Crystal record: Mn2Co (Fmmm)

This crystal was built from Fe2Co (Fmmm; itself made from Fe by substitution) by replacing Fe by Mn.

We optimised the atoms and lattice with plane-wave PBEsol in Quantum ESPRESSO, keeping the symmetry. We then ran r2SCAN (VASP) and all-electron LDA (VWN) (FLEUR) on the result. For comparison we relaxed it with the machine-learned potential PET-OMat-S.

Computing times, on virtual CPUs of a shared AMD EPYC server
Method | k-points | One run
PBEsol (Quantum ESPRESSO) | 16×16×16 | 88 s on 16 CPUs
LDA (VWN) (FLEUR) | 16×16×16 | not given
r2SCAN (VASP) | 16×16×16 | not given
PET-OMat-S | n/a | under 1 s on 1 CPU
One run is the wall time to compute the 3-atom cell from scratch, at fixed geometry with those k-points, plus any analysis of its bands, orbitals and charges, which differs between methods.

The formation energy's elemental references include antiferromagnetic fcc Mn. The density of states is a broadened average over interpolated bands, and can be 20% or more from the value at the Fermi level itself. The spins were started parallel, and another order may lie lower.

Property | Method and value
Formation energy (eV/atom) | PBEsol gives 0.145, PET-OMat-S gives 0.087
Spin moment per atom (μB) | PBEsol gives 1.21, r2SCAN gives 1.68, LDA (VWN) gives 1.00
Volume per atom (Å³) | PBEsol gives 10.58, PET-OMat-S gives 11.26
Bulk modulus (GPa) | PET-OMat-S gives 186
Density of states at E_F (states/eV per atom) | PBEsol gives 1.89, r2SCAN gives 1.14, LDA (VWN) gives 2.04
Highest phonon at Γ (cm⁻¹) | PET-OMat-S gives 276

It has no band gap in PBEsol, and the states at the Fermi level are mainly Mn d and Co d. The force field MEAM has no result, as it relaxes the crystal to another structure.

At 0 K, PBEsol in the program VASP finds it unstable, with imaginary vibration at the zone centre (down to 119i cm⁻¹). In PBEsol it is unstable against its elements.

The crystal is orthorhombic (Fmmm). Its primitive cell in POSCAR format:
Mn2Co
1.0
1.3389 1.9774 0
-1.3389 1.9774 0
1.3389 0 5.997
Mn Co
2 1
Direct
0.3311 0.6689 0.3379
0.6689 0.3311 0.6621
0 0 0